Relaxed structures from a DFT study of Si on O's site in LiTaO3 (R3c)

They can include metastable forms and reference structures, such as a clean host or a free molecule. Learned potentials proposed many of the starting structures, and made any amorphous part.

A periodic cell (Li16O47SiTa16, charge +3, atomic moments summing to 0.7 μB), relaxed in r2SCAN:
80
Lattice="5.1374 -8.8982 0 -5.1374 -8.8982 0 -5.1374 -2.9661 -9.201" pbc="T T T"
Li -5.129 -11.896 -9.138
Li -2.545 -7.419 -9.109
Ta -5.132 -6.068 -8.555
Ta -5.146 -14.812 -8.463
Ta -7.608 -10.353 -8.517
Ta -2.616 -10.36 -8.462
Li -5.173 -17.711 -8.001
O -4.334 -4.454 -7.663
O -4.095 -16.132 -7.507
O -6.767 -15.062 -7.47
O -4.542 -13.275 -7.5
O -6.709 -11.68 -7.493
O -4.223 -10.584 -7.472
O -1.928 -8.861 -7.47
O -7.017 -8.82 -7.549
O -4.126 -7.273 -7.491
O -4.178 -19.289 -7.363
O -1.594 -14.972 -7.436
O -1.636 -11.777 -7.442
Li -7.605 -13.371 -6.924
Li -2.773 -13.406 -6.819
Li -5.12 -8.898 -6.804
Ta -0.183 -12.364 -6.379
Ta -2.512 -16.256 -6.212
Ta -5.155 -11.849 -6.152
Ta -2.546 -7.418 -6.142
Si 0.791 -10.215 -5.685
O 1.489 -11.773 -5.26
O -3.25 -5.804 -5.251
O -3.363 -17.836 -5.249
O -3.258 -14.839 -5.176
O -6.226 -13.133 -5.2
O -3.507 -12.139 -5.196
O -5.733 -10.31 -5.182
O -3.559 -8.714 -5.166
O -6.057 -7.615 -5.182
O -1.041 -13.367 -5.092
O -0.938 -7.621 -5.111
Li -5.166 -14.793 -4.669
Li -5.11 -6.019 -4.498
Li -2.76 -10.418 -4.416
Li -7.42 -10.406 -4.293
Ta -5.134 -8.873 -3.854
Ta -2.629 -13.375 -3.805
Ta -2.591 -4.486 -3.849
Ta -0.101 -8.798 -3.707
O -1.627 -18.024 -2.872
O -4.297 -13.512 -2.876
O 0.87 -13.535 -2.909
O -1.954 -11.821 -2.918
O -4.15 -10.215 -2.88
O -1.744 -9.14 -2.913
O -4.5 -7.336 -2.894
O 0.729 -7.289 -2.892
O -1.619 -5.761 -2.887
O -1.998 -2.899 -2.93
O -1.649 -14.692 -2.81
O 0.941 -10.154 -2.834
Li -0.022 -11.82 -2.303
Li -0.069 -2.903 -2.34
Li 2.594 -7.466 -2.241
Li -2.635 -7.416 -2.219
Ta -0.036 -14.815 -1.604
Ta 0.029 -5.923 -1.585
Ta -2.612 -10.416 -1.525
Ta 2.537 -10.392 -1.533
O -3.587 -11.793 -0.636
O 1.544 -11.711 -0.588
O -0.952 -10.609 -0.593
O -3.224 -8.86 -0.574
O 1.941 -8.831 -0.577
O -1.013 -7.278 -0.648
O -3.553 -6.154 -0.554
O -0.724 -4.447 -0.585
O -0.936 -1.737 -0.61
O -0.987 -16.126 -0.513
O -0.641 -13.351 -0.508
O 1.61 -6.122 -0.535
Li -5.154 -8.936 -0.269
Li 2.489 -13.371 -0.005

A periodic cell (Li16O47SiTa16, charge +1, atomic moments summing to 0.6 μB), relaxed in r2SCAN:
80
Lattice="5.1374 -8.8982 0 -5.1374 -8.8982 0 -5.1374 -2.9661 -9.201" pbc="T T T"
Li -5.17 -11.914 -9.151
Li -10.193 -11.829 -9.157
Li -7.672 -7.425 -9.115
Ta -2.642 -10.51 -8.578
Ta -7.595 -10.405 -8.527
Ta -5.121 -14.849 -8.438
Ta -5.174 -5.905 -8.445
Li -4.928 -17.884 -8.161
O -4.111 -19.631 -7.689
O -1.585 -11.725 -7.58
O -4.141 -16.219 -7.49
O -6.782 -15.082 -7.463
O -1.643 -15.069 -7.48
O -4.462 -13.338 -7.477
O -6.641 -11.749 -7.539
O -4.228 -10.61 -7.519
O -7.058 -8.879 -7.468
O -4.141 -7.313 -7.509
O -4.507 -4.429 -7.46
O -1.86 -9.018 -7.34
Li -7.714 -13.267 -6.868
Li -5.157 -8.942 -6.854
Li -2.522 -13.37 -6.825
Ta -5.134 -11.885 -6.167
Ta 0.025 -11.773 -6.216
Ta -2.726 -7.323 -6.196
Ta -2.607 -16.379 -6.132
Si -0.935 -9.535 -5.956
O -0.964 -7.903 -5.318
O -3.209 -14.79 -5.21
O -6.142 -13.22 -5.214
O -1.033 -13.103 -5.19
O -3.511 -12.068 -5.184
O -5.771 -10.346 -5.199
O -3.579 -8.74 -5.192
O -6.057 -7.623 -5.184
O -3.255 -5.876 -5.163
O -3.437 -3.14 -5.18
O -3.503 -17.631 -5.035
Li -0.07 -14.763 -4.627
Li -7.677 -10.386 -4.595
Li 0.032 -5.939 -4.524
Li -2.759 -10.447 -4.331
Ta -2.543 -13.343 -3.916
Ta -5.16 -8.902 -3.872
Ta -2.556 -4.388 -3.879
Ta 0.094 -8.958 -3.637
O -1.646 -18.014 -2.87
O -1.537 -14.669 -2.927
O -4.198 -13.521 -2.898
O 0.943 -13.524 -2.89
O -1.934 -11.812 -2.897
O -4.128 -10.218 -2.892
O -4.463 -7.384 -2.896
O 0.678 -7.275 -2.942
O -1.556 -5.762 -2.927
O -1.848 -2.919 -2.867
O 1.006 -10.377 -2.849
O -1.61 -9.128 -2.842
Li -2.547 -16.28 -2.338
Li -5.072 -11.862 -2.255
Li -2.522 -7.437 -2.286
Li -0.042 -11.916 -2.221
Ta 0.034 -14.843 -1.658
Ta 2.619 -10.46 -1.554
Ta 0.017 -5.87 -1.598
Ta -2.568 -10.417 -1.537
O 1.879 -8.881 -0.659
O -3.159 -8.842 -0.671
O -0.95 -7.268 -0.656
O -0.98 -16.098 -0.565
O -0.601 -13.354 -0.553
O -3.579 -11.714 -0.568
O -0.914 -10.65 -0.567
O -3.514 -6.124 -0.557
O 1.662 -6.111 -0.587
O -0.655 -4.387 -0.594
O -0.9 -1.667 -0.561
O 1.611 -11.72 -0.54
Li -2.559 -13.327 -0.098

A periodic cell (Li16O47SiTa16), relaxed in r2SCAN:
80
Lattice="5.1374 -8.8982 0 -5.1374 -8.8982 0 -5.1374 -2.9661 -9.201" pbc="T T T"
Li -10.226 -11.912 -9.175
Li -5.187 -11.907 -9.191
Li -7.676 -7.412 -9.149
Ta -2.592 -10.573 -8.573
Ta -5.111 -14.837 -8.471
Ta -7.645 -10.393 -8.487
Ta -5.122 -6.026 -8.528
Li -4.998 -17.839 -7.977
O -1.565 -11.885 -7.699
O -4.402 -4.448 -7.67
O -4.158 -19.595 -7.639
O -4.051 -7.311 -7.561
O -4.095 -16.179 -7.53
O -6.766 -15.117 -7.513
O -1.594 -15.05 -7.525
O -4.481 -13.324 -7.497
O -6.655 -11.74 -7.532
O -4.178 -10.609 -7.491
O -7.025 -8.868 -7.485
O -1.7 -9.143 -7.189
Li -7.625 -13.378 -6.936
Li -2.56 -13.416 -6.856
Li -5.082 -8.893 -6.87
Ta 0.11 -12.085 -6.271
Ta -2.569 -16.339 -6.156
Ta -5.139 -11.867 -6.166
Ta -2.565 -7.356 -6.105
Si -1.041 -9.995 -5.816
O -3.189 -14.745 -5.251
O -0.977 -13.25 -5.199
O -6.145 -13.206 -5.215
O -3.521 -12.089 -5.183
O -5.787 -10.339 -5.202
O -3.608 -8.7 -5.196
O -6.02 -7.596 -5.205
O -3.28 -5.845 -5.216
O -3.45 -3.166 -5.2
O -0.98 -7.432 -5.095
O -3.442 -17.537 -5.046
Li -0.02 -14.848 -4.569
Li 2.513 -10.374 -4.614
Li -5.069 -14.798 -4.53
Li -2.83 -10.44 -4.309
Ta -2.553 -13.343 -3.897
Ta -5.168 -8.88 -3.886
Ta -0.02 -8.894 -3.862
Ta -2.55 -4.456 -3.874
O -1.91 -11.788 -2.957
O 0.972 -10.283 -2.972
O -1.657 -17.983 -2.888
O -1.561 -14.674 -2.897
O -4.185 -13.527 -2.9
O 0.928 -13.533 -2.891
O -4.146 -10.202 -2.91
O -4.478 -7.368 -2.893
O 0.667 -7.249 -2.945
O -1.584 -5.744 -2.868
O -1.895 -2.913 -2.933
O -1.631 -9.071 -2.774
Li -2.585 -16.307 -2.411
Li -0.022 -11.845 -2.289
Li -5.09 -11.857 -2.243
Li -2.535 -7.425 -2.236
Ta 0.016 -14.832 -1.627
Ta -2.552 -10.359 -1.573
Ta 2.582 -10.447 -1.636
Ta 0.062 -5.965 -1.596
O -3.577 -11.735 -0.675
O 1.866 -8.878 -0.664
O -0.946 -1.733 -0.656
O -0.976 -16.116 -0.553
O 1.56 -11.721 -0.625
O -0.922 -10.642 -0.582
O -3.193 -8.846 -0.628
O -0.97 -7.267 -0.625
O -0.642 -4.416 -0.637
O -0.635 -13.368 -0.541
O -3.522 -6.123 -0.546
O 1.68 -6.133 -0.548
Li -2.577 -13.295 -0.045

A periodic cell (Li16O47SiTa16, charge -1, atomic moments summing to 0.7 μB), relaxed in r2SCAN:
80
Lattice="5.1374 -8.8982 0 -5.1374 -8.8982 0 -5.1374 -2.9661 -9.201" pbc="T T T"
Li -7.65 -7.382 -9.146
Li -2.593 -7.367 -9.11
Li -5.122 -3.026 -9.147
Ta -2.629 -10.555 -8.594
Ta -7.64 -10.374 -8.462
Ta -5.092 -6.004 -8.454
Ta -5.119 -14.823 -8.449
Li -4.999 -17.819 -7.991
O -1.569 -11.84 -7.679
O -4.157 -19.566 -7.608
O -4.43 -4.43 -7.563
O -4.088 -16.169 -7.519
O -1.601 -15.044 -7.492
O -4.486 -13.31 -7.475
O -6.67 -11.735 -7.507
O -4.187 -10.583 -7.465
O -7.014 -8.858 -7.462
O -4.024 -7.258 -7.478
O -6.731 -15.137 -7.446
O -1.753 -9.072 -7.318
Li -2.543 -13.393 -6.859
Li -2.547 -4.515 -6.851
Li -5.053 -8.841 -6.82
Ta 0.045 -11.94 -6.227
Ta -2.575 -16.316 -6.143
Ta -5.155 -11.838 -6.147
Ta -2.421 -7.451 -6.002
Si -1.135 -9.891 -5.874
O -3.188 -14.729 -5.227
O -6.149 -13.165 -5.181
O -1.002 -13.212 -5.193
O -3.539 -12.071 -5.155
O -5.807 -10.323 -5.172
O -3.665 -8.691 -5.166
O -6.051 -7.578 -5.164
O -3.227 -5.901 -5.152
O -3.462 -3.173 -5.167
O -3.474 -17.537 -5.07
O -0.886 -7.165 -4.938
Li -5.131 -5.93 -4.645
Li -5.005 -14.621 -4.463
Li 2.454 -10.369 -4.537
Li -2.855 -10.412 -4.299
Ta -0.089 -8.845 -3.971
Ta -2.536 -13.323 -3.882
Ta -5.18 -8.865 -3.851
Ta -2.581 -4.456 -3.877
O -1.571 -14.663 -2.88
O -4.192 -13.528 -2.897
O 0.902 -13.513 -2.873
O -1.919 -11.785 -2.917
O -4.162 -10.206 -2.875
O 1.008 -10.185 -2.928
O -4.471 -7.359 -2.866
O 0.674 -7.288 -2.857
O -1.904 -2.906 -2.91
O -1.655 -17.956 -2.848
O -1.655 -9.084 -2.804
O -1.604 -5.694 -2.785
Li -2.602 -16.308 -2.375
Li -0.004 -11.768 -2.348
Li -2.534 -7.412 -2.21
Li 0.007 -2.962 -2.17
Ta 0.003 -14.817 -1.612
Ta 2.558 -10.448 -1.636
Ta -2.568 -10.349 -1.554
Ta 0.05 -5.965 -1.593
O -0.986 -16.128 -0.568
O -3.563 -11.713 -0.616
O 1.544 -11.721 -0.611
O -0.936 -10.632 -0.556
O 1.841 -8.881 -0.632
O -3.196 -8.834 -0.608
O -0.984 -7.266 -0.597
O -0.603 -4.407 -0.582
O -0.956 -1.725 -0.62
O -0.648 -13.379 -0.495
O -3.532 -6.113 -0.521
O 1.679 -6.116 -0.531
Li -0.068 -8.941 -0.007

A periodic cell (Li16O47SiTa16, charge -1, atomic moments summing to 0.7 μB), relaxed in r2SCAN:
80
Lattice="5.1374 -8.8982 0 -5.1374 -8.8982 0 -5.1374 -2.9661 -9.201" pbc="T T T"
Li -7.672 -7.373 -9.183
Li -2.605 -7.35 -9.18
Li -5.144 -3.015 -9.168
Ta -2.63 -10.539 -8.615
Ta -5.137 -14.821 -8.492
Ta -7.65 -10.364 -8.503
Ta -5.108 -5.992 -8.503
O -1.57 -11.842 -7.727
O -4.149 -19.568 -7.61
O -4.079 -16.13 -7.566
O -4.448 -4.43 -7.598
O -6.76 -15.137 -7.51
O -1.617 -15.031 -7.527
O -4.51 -13.304 -7.519
O -6.687 -11.726 -7.545
O -4.201 -10.593 -7.504
O -7.029 -8.849 -7.499
O -4.048 -7.259 -7.525
Li -4.849 -17.825 -7.322
O -1.788 -9.089 -7.297
Li -2.567 -13.37 -6.888
Li -5.064 -8.862 -6.859
Li -2.559 -4.495 -6.895
Ta 0.029 -11.941 -6.253
Ta -2.559 -16.283 -6.175
Ta -5.179 -11.842 -6.178
Ta -2.475 -7.424 -6.057
Si -1.272 -9.973 -5.831
O -3.535 -17.552 -5.197
O -3.209 -14.733 -5.244
O -6.175 -13.174 -5.227
O -1.017 -13.219 -5.223
O -3.57 -12.096 -5.189
O -5.817 -10.318 -5.208
O -3.701 -8.677 -5.207
O -6.073 -7.557 -5.179
O -3.249 -5.891 -5.194
O -3.48 -3.163 -5.188
O -0.884 -7.208 -5.061
Li -0.003 -14.812 -4.576
Li 2.465 -10.348 -4.588
Li -5.04 -14.652 -4.492
Li -2.942 -10.494 -4.285
Ta -0.108 -8.866 -4.008
Ta -2.542 -13.336 -3.9
Ta -5.187 -8.851 -3.871
Ta -2.599 -4.441 -3.902
O -1.954 -11.768 -2.954
O 0.991 -10.186 -2.97
O -1.688 -17.953 -2.906
O -1.572 -14.657 -2.905
O -4.204 -13.524 -2.923
O 0.891 -13.529 -2.91
O -4.185 -10.192 -2.895
O -4.495 -7.348 -2.894
O 0.653 -7.282 -2.918
O -1.913 -2.902 -2.941
O -1.662 -9.052 -2.824
O -1.605 -5.705 -2.844
Li -2.61 -16.298 -2.394
Li -0.018 -11.801 -2.378
Li -2.56 -7.384 -2.25
Li -0.007 -2.96 -2.208
Ta 2.539 -10.431 -1.67
Ta -0.003 -14.812 -1.579
Ta -2.569 -10.328 -1.578
Ta 0.039 -5.967 -1.634
O 1.526 -11.711 -0.656
O 1.836 -8.871 -0.664
O -0.971 -1.721 -0.662
O -1.009 -16.137 -0.616
O -0.678 -13.32 -0.587
O -3.571 -11.696 -0.648
O -0.945 -10.596 -0.588
O -3.224 -8.82 -0.634
O -0.984 -7.265 -0.625
O -3.504 -6.104 -0.584
O 1.671 -6.114 -0.571
O -0.617 -4.404 -0.626
Li -0.059 -8.927 -0.008

A periodic cell (Li38O113SiTa38, charge -2), relaxed in r2SCAN:
190
Lattice="7.706 10.3812 4.6005 12.8434 -1.483 -4.6005 -5.1374 11.8642 -4.6005" pbc="T T T"
O 6.228 10.159 -7.798
O 8.697 11.496 -7.68
O 8.448 8.837 -7.565
Li 5.129 8.802 -6.895
Li 10.293 8.895 -6.879
Ta 7.666 10.325 -6.312
Ta 10.262 5.926 -6.189
Ta 2.529 10.376 -6.197
Ta 10.271 14.819 -6.188
Si 6.359 12.241 -5.781
O 12.247 3.049 -5.257
O 9.279 4.598 -5.21
O 6.788 5.708 -5.231
O 11.914 5.74 -5.217
O 4.474 7.42 -5.227
O 9.608 7.442 -5.226
O 1.543 9.042 -5.236
O 6.663 8.989 -5.243
O 11.812 9.057 -5.242
O 4.129 10.097 -5.19
O -0.915 10.162 -5.231
O 9.289 10.16 -5.247
O 1.924 11.914 -5.215
O 12.175 11.891 -5.216
O 3.99 13.63 -5.193
O 9.285 13.556 -5.174
O 11.932 14.608 -5.247
O 9.661 16.39 -5.25
O 11.864 17.964 -5.21
O 11.891 0.201 -5.137
O 6.829 15.017 -5.016
Li 10.28 2.919 -4.649
Li 2.574 7.431 -4.557
Li 7.693 7.388 -4.588
Li 12.838 7.441 -4.565
Li 0.011 11.832 -4.572
Li 10.188 11.863 -4.588
Li 12.832 16.294 -4.563
Li 7.802 16.498 -4.513
Li 4.715 11.65 -4.261
Ta 7.623 13.421 -3.963
Ta 12.827 4.488 -3.871
Ta 0 8.874 -3.884
Ta 5.159 8.859 -3.911
Ta 10.238 8.909 -3.91
Ta -2.501 13.301 -3.947
Ta 12.842 13.312 -3.88
Ta 2.529 13.392 -3.874
Ta 10.289 17.8 -3.889
Ta 15.421 17.754 -3.899
Ta 7.747 4.411 -3.842
Ta 10.436 -0.066 -3.665
O 10.936 1.82 -3.227
Li 13.012 1.41 -2.976
O 13.864 3.139 -2.958
O 10.875 10.446 -2.958
O -1.531 11.984 -2.957
O 8.673 12.091 -2.96
O 8.693 -0.222 -2.881
O 5.794 1.546 -2.949
O 3.549 3.107 -2.938
O 6.051 4.251 -2.927
O 11.242 4.299 -2.86
O 3.224 5.96 -2.913
O 8.347 5.994 -2.929
O 13.512 6.012 -2.934
O 6.126 7.549 -2.911
O 1 7.564 -2.916
O 11.267 7.601 -2.936
O -1.652 8.682 -2.918
O 3.481 8.661 -2.941
O 8.598 8.701 -2.93
O 13.763 8.713 -2.937
O 0.657 10.414 -2.921
O 5.703 10.432 -2.925
O 16.064 10.432 -2.915
O 13.849 12.017 -2.92
O 3.513 12.052 -2.872
O 16.341 13.145 -2.876
O 0.872 13.163 -2.913
O 11.19 13.152 -2.923
O -1.947 14.85 -2.922
O 3.214 14.884 -2.898
O 8.352 14.916 -2.88
O 13.485 14.853 -2.925
O 16.42 16.413 -2.941
O 0.99 16.457 -2.918
O 11.28 16.47 -2.935
O 13.775 17.547 -2.932
O 3.466 17.585 -2.923
O 8.633 17.595 -2.935
O 10.915 19.334 -2.929
O 8.719 3.167 -2.844
O 6.045 13.186 -2.832
O 6.112 16.523 -2.832
Li 7.671 10.424 -2.353
Li 5.138 5.93 -2.253
Li 15.428 5.929 -2.261
Li 2.575 10.364 -2.259
Li 12.824 10.396 -2.273
Li -0.031 14.839 -2.252
Li 10.261 14.832 -2.289
Li 7.689 19.255 -2.289
Li 7.748 1.506 -2.239
Li 0.022 5.921 -2.237
Li 10.26 5.894 -2.232
Li 15.395 14.807 -2.227
Li 5.125 14.854 -2.235
Ta 0.012 2.968 -1.595
Ta 5.122 2.993 -1.614
Ta 2.585 7.424 -1.581
Ta 7.705 7.415 -1.586
Ta 12.843 7.439 -1.593
Ta 17.998 7.436 -1.558
Ta 0.005 11.858 -1.587
Ta 5.14 11.895 -1.552
Ta 10.224 11.882 -1.621
Ta 2.56 16.3 -1.578
Ta 7.712 16.282 -1.581
Ta 12.864 16.281 -1.579
Ta 5.159 20.693 -1.619
Ta 10.46 2.83 -1.548
Ta 15.464 11.839 -1.533
O 1.967 0.034 -0.714
O 4.155 1.607 -0.679
O 12.197 8.975 -0.655
O 4.152 19.382 -0.653
O 1.702 20.48 -0.704
O 1.649 2.771 -0.613
O 6.707 2.792 -0.578
O 4.462 4.504 -0.642
O 9.669 4.489 -0.607
O 1.575 6.112 -0.626
O 6.707 6.075 -0.631
O 11.846 6.148 -0.605
O 4.23 7.213 -0.626
O 9.338 7.214 -0.621
O 14.494 7.227 -0.629
O 7.039 8.943 -0.623
O 17.404 8.946 -0.579
O 1.934 8.953 -0.622
O 4.134 10.541 -0.607
O 9.249 10.544 -0.646
O 14.41 10.526 -0.622
O 17.054 11.57 -0.581
O 1.642 11.657 -0.615
O 6.78 11.662 -0.617
O 11.894 11.66 -0.65
O 4.459 13.391 -0.571
O 9.609 13.402 -0.634
O 14.788 13.383 -0.595
O 1.565 14.968 -0.618
O 6.7 14.987 -0.591
O 11.84 14.961 -0.633
O 4.208 16.089 -0.608
O 9.368 16.128 -0.605
O 1.898 17.808 -0.625
O 7.069 17.841 -0.607
Li 7.748 4.437 -0.023
Li 2.552 4.475 0.038
Li 5.133 8.887 0.048
Li 10.29 8.878 0.027
Li 15.475 8.93 0.028
Li 7.713 13.344 0.026
Li 12.852 13.338 0.004
Li 5.158 17.771 0.013
Li 2.624 22.186 -0.048
Li 2.548 13.339 0.083
Ta 5.145 5.927 0.721
Ta 10.244 5.861 0.684
Ta 2.584 10.384 0.725
Ta 7.706 10.363 0.711
Ta 12.829 10.406 0.693
Ta 5.132 14.824 0.742
Ta 10.277 14.838 0.709
O 10.918 7.464 1.64
O 11.193 10.158 1.639
O 3.498 5.723 1.67
O 5.776 7.458 1.655
O 8.7 9.044 1.659
O 3.578 9.064 1.699
O 13.835 9.071 1.67
O 6.064 10.182 1.689
O 8.345 11.905 1.674
O 6.124 13.493 1.709
O 8.624 14.619 1.657
O 5.796 16.347 1.695
Li 7.686 7.411 2.327
Li 10.274 11.808 2.302
Li 5.123 11.853 2.497

A periodic cell (Li38O113SiTa38), relaxed in r2SCAN:
190
Lattice="7.706 10.3812 4.6005 12.8434 -1.483 -4.6005 -5.1374 11.8642 -4.6005" pbc="T T T"
O 8.416 8.904 -7.668
O 6.129 10.364 -7.694
O 8.662 11.531 -7.68
Li 5.112 8.856 -6.871
Li 10.343 8.867 -6.902
Ta 7.792 10.178 -6.269
Ta 10.271 5.946 -6.194
Ta 2.562 10.385 -6.194
Ta 10.259 14.81 -6.15
Si 6.663 12.27 -5.811
O 9.652 16.41 -5.253
O 12.205 2.962 -5.169
O 9.259 4.623 -5.235
O 6.785 5.711 -5.222
O 11.909 5.711 -5.213
O 4.493 7.451 -5.225
O 9.62 7.473 -5.243
O 6.711 8.993 -5.204
O 1.561 9.066 -5.23
O 11.843 9.052 -5.226
O 4.178 10.132 -5.209
O -0.915 10.19 -5.223
O 9.376 10.188 -5.209
O 1.934 11.926 -5.223
O 12.195 11.902 -5.216
O 4.079 13.571 -5.216
O 11.961 14.623 -5.247
O 11.855 17.967 -5.22
O 6.714 14.836 -5.092
O 9.377 13.628 -5.035
Li 10.251 3.033 -4.642
Li 2.574 7.428 -4.57
Li 12.841 7.421 -4.564
Li -5.085 11.835 -4.606
Li 0.015 11.851 -4.567
Li 10.23 11.885 -4.582
Li 12.815 16.296 -4.569
Li 7.708 7.377 -4.536
Li 7.747 16.37 -4.531
Li 4.837 11.781 -4.33
Ta 10.253 -0.183 -3.972
Ta 7.722 4.433 -3.874
Ta 12.857 4.456 -3.884
Ta 0.009 8.894 -3.894
Ta 5.154 8.893 -3.885
Ta 10.271 8.907 -3.882
Ta -2.515 13.323 -3.901
Ta 12.837 13.342 -3.889
Ta 2.534 13.375 -3.882
Ta 7.659 13.37 -3.858
Ta 15.403 17.731 -3.941
Ta 10.262 17.8 -3.884
Li 12.972 1.443 -3.4
O 8.764 3.101 -2.956
O 8.654 11.993 -2.955
O 8.653 -0.203 -2.915
O 5.791 1.544 -2.938
O 3.558 3.12 -2.938
O 13.864 3.12 -2.93
O 6.065 4.247 -2.923
O 11.189 4.171 -2.937
O 3.212 5.966 -2.92
O 8.359 5.976 -2.923
O 13.479 5.972 -2.917
O 1.006 7.574 -2.925
O 6.137 7.571 -2.911
O 11.278 7.568 -2.939
O -1.641 8.687 -2.924
O 3.492 8.676 -2.924
O 8.625 8.687 -2.931
O 13.764 8.685 -2.93
O 0.655 10.435 -2.924
O 10.916 10.427 -2.919
O 16.061 10.424 -2.899
O 5.744 10.457 -2.934
O -1.546 11.997 -2.932
O 13.867 12.039 -2.919
O 3.538 12.057 -2.902
O 11.194 13.137 -2.922
O 0.897 13.164 -2.92
O 16.345 13.158 -2.877
O -1.936 14.87 -2.906
O 3.219 14.898 -2.923
O 13.484 14.874 -2.925
O 8.33 15.007 -2.943
O 16.421 16.449 -2.948
O 1.006 16.466 -2.94
O 6.103 16.53 -2.875
O 11.277 16.483 -2.928
O 3.484 17.61 -2.918
O 8.625 17.645 -2.921
O 13.779 17.58 -2.929
O 10.919 19.347 -2.944
O 6.045 13.205 -2.751
O 11.148 1.25 -2.589
Li 7.751 1.486 -2.274
Li 5.139 5.94 -2.272
Li 15.398 5.915 -2.251
Li 0.014 5.96 -2.278
Li 10.283 5.952 -2.275
Li 2.588 10.384 -2.258
Li 7.68 10.374 -2.276
Li 12.852 10.393 -2.281
Li 10.244 14.841 -2.348
Li 7.713 19.292 -2.256
Li -0.026 14.845 -2.249
Li 15.403 14.826 -2.249
Li 5.135 14.872 -2.241
Ta 0.02 2.976 -1.65
Ta 5.136 2.971 -1.611
Ta 18.003 7.34 -1.645
Ta 2.573 7.425 -1.589
Ta 7.708 7.411 -1.578
Ta 12.836 7.427 -1.586
Ta 0.009 11.856 -1.576
Ta 10.255 11.87 -1.602
Ta 15.436 11.865 -1.561
Ta 2.567 16.291 -1.597
Ta 7.715 16.312 -1.589
Ta 12.85 16.309 -1.586
Ta 5.15 20.752 -1.591
Ta 10.273 3.056 -1.502
Ta 5.14 11.915 -1.549
O 1.963 0.065 -0.699
O 4.143 1.634 -0.66
O 17.305 8.929 -0.681
O 4.147 19.41 -0.664
O 1.66 20.522 -0.683
O 1.606 2.782 -0.571
O 6.754 2.786 -0.611
O 4.476 4.501 -0.637
O 9.563 4.562 -0.627
O 1.55 6.09 -0.633
O 6.706 6.087 -0.633
O 11.821 6.101 -0.634
O 4.22 7.204 -0.636
O 9.352 7.246 -0.617
O 14.486 7.219 -0.632
O 1.918 8.94 -0.623
O 7.052 8.95 -0.629
O 12.199 8.96 -0.64
O 4.116 10.54 -0.616
O 9.261 10.548 -0.63
O 14.41 10.541 -0.628
O 19.56 10.596 -0.575
O 1.646 11.662 -0.609
O 6.773 11.653 -0.593
O 11.902 11.665 -0.632
O 17.081 11.672 -0.567
O 4.443 13.392 -0.552
O 9.603 13.403 -0.648
O 14.77 13.388 -0.605
O 1.578 14.981 -0.62
O 6.693 15.017 -0.604
O 11.84 14.983 -0.627
O 4.208 16.108 -0.615
O 9.357 16.13 -0.613
O 1.894 17.829 -0.648
O 7.064 17.878 -0.624
Li 7.677 4.476 0.049
Li 5.122 8.901 -0.017
Li 10.283 8.922 0.024
Li 15.359 8.877 0.018
Li 12.843 13.345 0.008
Li 7.693 13.355 -0.02
Li 5.163 17.797 0.01
Li 2.567 4.46 0.055
Li 2.546 13.346 0.071
Ta 5.11 5.903 0.701
Ta 10.274 5.968 0.736
Ta 2.582 10.38 0.715
Ta 7.708 10.361 0.711
Ta 12.839 10.393 0.704
Ta 5.127 14.845 0.724
Ta 10.286 14.841 0.691
O 5.795 7.46 1.643
O 11.196 10.171 1.646
O 3.501 5.742 1.671
O 10.953 7.494 1.652
O 3.57 9.036 1.66
O 8.712 9.045 1.663
O 13.847 9.073 1.667
O 6.061 10.186 1.682
O 8.362 11.899 1.684
O 6.136 13.502 1.671
O 8.621 14.637 1.668
O 5.795 16.359 1.694
Li 7.719 7.412 2.303
Li 10.292 11.826 2.315
Li 5.137 11.861 2.271
